Relaxed structures: NaLiNb2O6

One point defect at a time was put into NaLiNb2O6: Na vacancy; Nb vacancy (site 1 of 2). The perfect cell has 40 atoms. Its lattice was held, and the atoms relaxed.

A neutral Na vacancy in NaLiNb2O6 (R3), 40-atom cell, spin-polarized, relaxed in PBEsol (VASP):
{"group": "R3", "cell": {"a": 10.671, "c": 13.798}, "sites": [["Li", "3a", 0, 0, 0.2822], ["Li", "9b", 0.0007, 0.4997, 0.2862], ["Na", "9b", 0.0008, 0.5009, 0.76], ["Nb", "3a", 0, 0, 0.4999], ["Nb", "3a", 0, 0, 0.9966], ["Nb", "9b", 0.005, 0.5013, 0.5017], ["Nb", "9b", 0.1678, 0.8311, 0.3298], ["O", "9b", 0.0004, 0.6965, 0.2342], ["O", "9b", 0.0016, 0.1997, 0.2336], ["O", "9b", 0.0051, 0.2893, 0.7318], ["O", "9b", 0.0067, 0.7869, 0.7315], ["O", "9b", 0.0268, 0.1667, 0.9058], ["O", "9b", 0.0448, 0.8827, 0.3973], ["O", "9b", 0.1702, 0.033, 0.5647], ["O", "9b", 0.1705, 0.1215, 0.0678]]}
